Computed properties of TaRh2Zn (Pmmm)

The starting structure is a calculated one from the Alexandria database (agm003166085).

The geometry is from r2SCAN (our DFT code, 500 eV cutoff) under symmetry constraints. Values from the hybrid HSE06 (our DFT code) follow a separate relaxation.

Computing times, on virtual CPUs of a shared AMD EPYC server
Method | k-points | One run
r2SCAN (our DFT code) | 13×11×7 | 53 s on 1 CPU
r2SCAN+SOC (our DFT code) | 13×11×7 | 1.8 min on 1 CPU
r2SCAN-L (VASP) | 13×11×7 | not given
HSE06 (our DFT code) | 12×10×7 | 51 s on 6 CPUs
PBEsol+DMFT (w2dynamics) | 16×14×8 | not given
One run is the wall time to compute the 4-atom cell from scratch, at fixed geometry with those k-points, plus any analysis of its bands, orbitals and charges, which differs between methods. DMFT's k-points and times are for primitive cells, which can have fewer atoms, and one run covers its bands and all the iterations of its loop.

The plasma energy is the unscreened one, from the bands' slopes on the Fermi surface, which was sampled on a fine grid of its own, and not on the k-mesh. It is not the plasmon's energy, which is shifted by transitions between bands. Among metals that have been measured, Drude fits to optical data mostly come within 10% of such values for simple and noble metals. They are up to about 40% lower for transition metals and their compounds, and lower still for strongly correlated ones. The mean over directions is a root mean square. Spin-orbit coupling can matter with Ta: in tests on metals with 5d elements, it lowered the plasma energy by 5% typically and 17% at most. The product ρλ of resistivity and mean free path follows from the Fermi surface alone, which was sampled on a fine grid of its own, and not on the k-mesh. It assumes one mean free path λ for all electrons, and gives neither ρ nor λ by itself. The smaller it is, the less resistivity a thin film's or wire's surfaces add. As a guide to real films it is rough: among metals that have been measured, fits to resistivity against thickness match it for some, and are larger for most, at times tenfold. The mean over directions is a harmonic one. Spin-orbit coupling can matter with Ta: in tests on W and Pt, it raised ρλ by 10 to 25%. HSE06 tends to make a metal's bands too wide and its moments too large, so a GGA is often nearer to measurement.

Property | Method and value
Formation energy (eV/atom) | r2SCAN gives −0.591, HSE06 gives −0.722
Volume per atom (Å³) | r2SCAN gives 14.60, HSE06 gives 14.71
Drude plasma energy (mean over directions), in eV | r2SCAN gives 5.20
Resistivity times mean free path, ρλ (mean over directions), in 10⁻¹⁶ Ω m² | r2SCAN gives 10.4

It has no band gap in r2SCAN, and the states at the Fermi level are mainly Ta d and Rh d. It has none in HSE06 either. The machine-learned potential MACE-MPA-0 has no result, as it relaxes the parent to another structure. Dynamical mean-field theory (PBEsol+DMFT in w2dynamics; U = 4.5 eV and J = 0.67 eV on Rh d) describes the paramagnet at 600 K. Such results depend on U and J. The paramagnet is a Fermi liquid. It has a mass enhancement of 1.1 and no large unscreened d moment.

At 0 K, PBEsol in our DFT code finds an imaginary vibration in a supercell of 160 atoms, which may only come from too few k-points, though PBEsol in the program VASP finds no imaginary vibration at the zone centre.

The crystal is orthorhombic (Pmmm). Its primitive cell in extended XYZ format, in Å:
4
Lattice="2.933 0 0 0 3.4318 0 0 0 5.8022" pbc="T T T"
Zn 0 0 2.901
Rh 1.467 1.716 1.486
Rh 1.467 1.716 4.316
Ta 0 0 0